CoBiTe (Pmn21)

This crystal was derived from NiBiTe (Pmn21) by replacing Ni by Co.

Method
We optimised the atoms and lattice with plane-wave r2SCAN, keeping the symmetry. For comparison we relaxed it with the hybrid HSE06, PBEsol and the machine-learned potential SevenNet-0.

Computing times, on virtual CPUs of a shared AMD EPYC server
Method | k-points | One run
r2SCAN | 9×7×6 | 89 s on 1 CPU
PBEsol | 9×7×6 | 56 s on 1 CPU
r2SCAN+rVV10 | 9×7×6 | 55 s on 1 CPU
HSE06 | 7×6×5 | 88 s on 4 CPUs
SevenNet-0 | n/a | under 1 s on 1 CPU
PBEsol+DMFT (w2dynamics) | 10×6×6 | not given
One run is the wall time to compute the 6-atom cell from scratch, at fixed geometry with those k-points, plus any analysis of its bands, orbitals and charges, which differs between methods. DMFT's k-points and times are for primitive cells, which can have fewer atoms, and one run covers its bands and all the iterations of its loop.

The properties listed below are for a state with no moment on Co. HSE06 tends to make a metal's bands too wide and its moments too large, so a GGA is often nearer to measurement. The density of states is a broadened average over interpolated bands, and can be 20% or more from the value at the Fermi level itself.

Structure
data_CoBiTe
_symmetry_space_group_name_H-M 'Pmn21'
_symmetry_Int_Tables_number 31
_cell_length_a 3.91
_cell_length_b 5.383
_cell_length_c 6.351
_cell_angle_alpha 90
_cell_angle_beta 90
_cell_angle_gamma 90
loop_
_atom_site_label
_atom_site_fract_x
_atom_site_fract_y
_atom_site_fract_z
Co1 0 0.2673 0.3579
Te1 0 0.4674 0.7193
Bi1 0 0.0192 0.0017

Stability
At 0 K, r2SCAN finds no imaginary vibration at the zone centre.

Properties
Property | r2SCAN | HSE06 | PBEsol | SevenNet-0
Formation energy (eV/atom) | −0.051 | −0.066 | −0.149 | −0.121
Volume per atom (Å³) | 22.28 | 21.98 | 21.57 | 22.60
Bulk modulus (GPa) | n/a | n/a | 99 | 81
Density of states at E_F (states/eV per atom) | 0.39 | 0.22 | 0.45 | n/a
Shear modulus (GPa) | n/a | n/a | 57 | 21
Debye temperature from elasticity (K) | n/a | n/a | 281 | 173
Highest phonon at Γ (cm⁻¹) | 236 | n/a | 241 | 193

It has no band gap in r2SCAN, and the states at the Fermi level are mainly Co d. It has none in HSE06 either. Dynamical mean-field theory (PBEsol+DMFT in w2dynamics; U = 7.3 eV and J = 0.88 eV on Co d; a static U of 2 eV on Te p) describes the paramagnet at 600 K. Such results depend on U and J, and some true Mott insulators stay metals. The paramagnet is a Fermi liquid. It has a mass enhancement of 1.4 and no large unscreened d moment.